Relaxed structures: In2Te3

Films of In2Te3 with (11-20) faces were cut to different thicknesses. Each has the bulk's composition, and bare surfaces. The in-plane lattice was held at the bulk's, and all atoms relaxed.

In2Te3 (R-3m), relaxed in PBE (GPAW):
{"group": "R-3m", "cell": {"a": 4.33, "c": 29.167}, "sites": [["In", "6c", 0, 0, 0.4005], ["Te", "3a", 0, 0, 0], ["Te", "6c", 0, 0, 0.2146]]}

The (11-20) surface of In2Te3 (R-3m), 4.3 Å film, relaxed in PBE (GPAW):
10
Lattice="10.0364 0.0652 0 -1.9151 7.251 0 0 0 15.143" pbc="T T F"
Te 2.784 0.724 5.885
Te 5.337 6.592 5.885
Te -0.958 3.626 5.959
In 7.865 1.439 7.576
In 1.214 2.252 7.567
In 6.907 5.064 7.567
In 0.257 5.877 7.576
Te 0 0 9.184
Te 6.295 2.967 9.258
Te 1.827 4.349 9.258

The (11-20) surface of In2Te3 (R-3m), 6.4 Å film, relaxed in PBE (GPAW):
15
Lattice="10.0364 0.0652 0 -1.9151 7.251 0 0 0 17.286" pbc="T T F"
Te 2.918 1.837 6.339
Te 5.204 5.479 6.339
Te -0.958 3.626 6.57
In 7.746 0.934 6.83
In 0.376 6.383 6.83
Te 0 0 8.643
Te 5.624 1.812 8.643
In 1.264 2.805 8.643
In 6.857 4.511 8.643
Te 2.498 5.504 8.643
In 7.746 0.934 10.456
In 0.376 6.383 10.456
Te -0.958 3.626 10.716
Te 2.918 1.837 10.948
Te 5.204 5.479 10.948

The (11-20) surface of In2Te3 (R-3m), 8.6 Å film, relaxed in PBE (GPAW):
20
Lattice="10.0364 0.0652 0 -1.9151 7.251 0 0 0 19.4291" pbc="T T F"
Te 2.82 1.632 5.83
Te 5.301 5.685 5.83
Te -0.958 3.626 6.683
In 7.919 0.87 6.945
In 0.202 6.446 6.945
In 1.537 2.674 8.144
In 6.584 4.643 8.144
Te 0 0 8.69
Te 5.978 1.842 8.776
Te 2.143 5.474 8.776
Te 3.101 1.848 10.653
Te -0.958 3.626 10.739
Te 5.02 5.468 10.653
In 7.542 1.017 11.286
In 0.58 6.299 11.286
In 1.16 2.821 12.484
In 6.961 4.496 12.484
Te 0 0 12.746
Te 6.259 2.059 13.599
Te 1.862 5.257 13.599
